Pd2PBr (P-6m2)

This crystal was modelled from Cu2PBr (P-6m2; itself made from CuSe by substitution) by replacing Cu by Pd.

VASP relaxed the cell in rev-vdW-DF2, with PBE PAW potentials (P, Br, Pd), a 500 eV cutoff, Gaussian smearing of 0.1 eV.

Computing times, on virtual CPUs of a shared server
Method | k-points | One run
rev-vdW-DF2 (VASP) | 9×9×2 | 3.2 min on 8 CPUs
One run is the wall time to compute the 12-atom cell from scratch, at fixed geometry with those k-points, plus any analysis of its bands, orbitals and charges, which differs between methods.

A machine-learned potential finds that this structure, once disturbed, distorts and gains at least 199 meV per atom. The density of states is a broadened average over interpolated bands, and can be 20% or more from the value at the Fermi level itself. The orbitals' densities at the program's own Fermi level add up to more than the rev-vdW-DF2 density of states. Two such values in three are over 10% too low, and some by half. The formation energy's elemental references include the Br2 molecule and orthorhombic P.

The crystal is hexagonal (P-6m2). Its primitive cell in fractional coordinates:
a, b, c = 4.064, 4.064, 17.905 Å; α, β, γ = 90°, 90°, 120°
P 0.6667 0.3333 0.5
P 0 0 0.3428
P 0 0 0.6572
Pd 0.6667 0.3333 0
Pd 0.3333 0.6667 0.5
Pd 0.6667 0.3333 0.3715
Pd 0.3333 0.6667 0.8586
Pd 0.3333 0.6667 0.1414
Pd 0.6667 0.3333 0.6285
Br 0.3333 0.6667 0
Br 0 0 0.7921
Br 0 0 0.2079

In rev-vdW-DF2 it is unstable against its elements.

Property | rev-vdW-DF2
Formation energy (eV/atom) | 0.076
Volume per atom (Å³) | 21.35
Density of states within 0.4 eV of E_F (states/eV per atom) | 0.69

It has no band gap in rev-vdW-DF2.